Relaxed structures: GdCo2Ge2

In GdCo2Ge2, every Gd atom was replaced by Ca, Y or La. Each began in the structure of GdCo2Ge2, and the atoms and the lattice relaxed within its symmetry.

LaCo2Ge2 (I4/mmm), relaxed in PBEsol:
{"group": "I4/mmm", "cell": {"a": 3.997, "c": 10.352}, "sites": [["Co", "4d", 0, 0.5, 0.25], ["Ge", "4e", 0, 0, 0.3652], ["La", "2a", 0, 0, 0]]}

CaCo2Ge2 (I4/mmm), held on the lattice of GdCo2Ge2, relaxed in PBEsol:
{"group": "I4/mmm", "cell": {"a": 3.909, "c": 10.083}, "sites": [["Ca", "2a", 0, 0, 0], ["Co", "4d", 0, 0.5, 0.25], ["Ge", "4e", 0, 0, 0.3698]]}

CaCo2Ge2 (I4/mmm), held on the lattice of GdCo2Ge2, relaxed in r2SCAN:
{"group": "I4/mmm", "cell": {"a": 3.934, "c": 10.156}, "sites": [["Ca", "2a", 0, 0, 0], ["Co", "4d", 0, 0.5, 0.25], ["Ge", "4e", 0, 0, 0.3682]]}
